Relaxed structures: CoSi2

In CoSi2, every Co atom was replaced by Ti or Ru. Each began in the structure of CoSi2, and the atoms and the lattice relaxed within its symmetry.

RuSi2 (Fm-3m), held on the lattice of CoSi2, relaxed in PBEsol:
{"group": "Fm-3m", "cell": {"a": 5.312}, "sites": [["Ru", "4a", 0, 0, 0], ["Si", "8c", 0.25, 0.25, 0.25]]}
